Relaxed structures: CdAl2

In CdAl2, every Cd atom was replaced by Mg or Zn. Each began in the structure of CdAl2, and the atoms and the lattice relaxed within its symmetry.

CdAl2 (P-3m1), relaxed in LDA (VASP):
{"group": "P-3m1", "cell": {"a": 2.894, "c": 7.31}, "sites": [["Al", "2d", "1/3", "2/3", 0.6556], ["Cd", "1a", 0, 0, 0]]}

CdAl2 (P-3m1), relaxed in r2SCAN (VASP):
{"group": "P-3m1", "cell": {"a": 2.918, "c": 7.378}, "sites": [["Al", "2d", "1/3", "2/3", 0.6529], ["Cd", "1a", 0, 0, 0]]}

MgAl2 (P-3m1), relaxed in PBEsol (Quantum ESPRESSO):
{"group": "P-3m1", "cell": {"a": 2.961, "c": 7.146}, "sites": [["Al", "2d", "1/3", "2/3", 0.6574], ["Mg", "1a", 0, 0, 0]]}

MgAl2 (P-3m1), relaxed in r2SCAN (VASP):
{"group": "P-3m1", "cell": {"a": 2.95, "c": 7.131}, "sites": [["Al", "2d", "1/3", "2/3", 0.6572], ["Mg", "1a", 0, 0, 0]]}

ZnAl2 (P-3m1), relaxed in PBEsol (Quantum ESPRESSO):
{"group": "P-3m1", "cell": {"a": 2.796, "c": 6.894}, "sites": [["Al", "2d", "1/3", "2/3", 0.6701], ["Zn", "1a", 0, 0, 0]]}

ZnAl2 (P-3m1), relaxed in LDA (VASP):
{"group": "P-3m1", "cell": {"a": 2.778, "c": 6.837}, "sites": [["Al", "2d", "1/3", "2/3", 0.6712], ["Zn", "1a", 0, 0, 0]]}

ZnAl2 (P-3m1), relaxed in r2SCAN (VASP):
{"group": "P-3m1", "cell": {"a": 2.793, "c": 6.884}, "sites": [["Al", "2d", "1/3", "2/3", 0.6691], ["Zn", "1a", 0, 0, 0]]}

MgAl2 (P-3m1), held on the lattice of CdAl2, relaxed in PBEsol (Quantum ESPRESSO):
{"group": "P-3m1", "cell": {"a": 2.916, "c": 7.386}, "sites": [["Al", "2d", "1/3", "2/3", 0.6576], ["Mg", "1a", 0, 0, 0]]}

MgAl2 (P-3m1), held on the lattice of CdAl2, relaxed in LDA (VASP):
{"group": "P-3m1", "cell": {"a": 2.894, "c": 7.311}, "sites": [["Al", "2d", "1/3", "2/3", 0.6581], ["Mg", "1a", 0, 0, 0]]}

MgAl2 (P-3m1), held on the lattice of CdAl2, relaxed in r2SCAN (VASP):
{"group": "P-3m1", "cell": {"a": 2.918, "c": 7.376}, "sites": [["Al", "2d", "1/3", "2/3", 0.6571], ["Mg", "1a", 0, 0, 0]]}
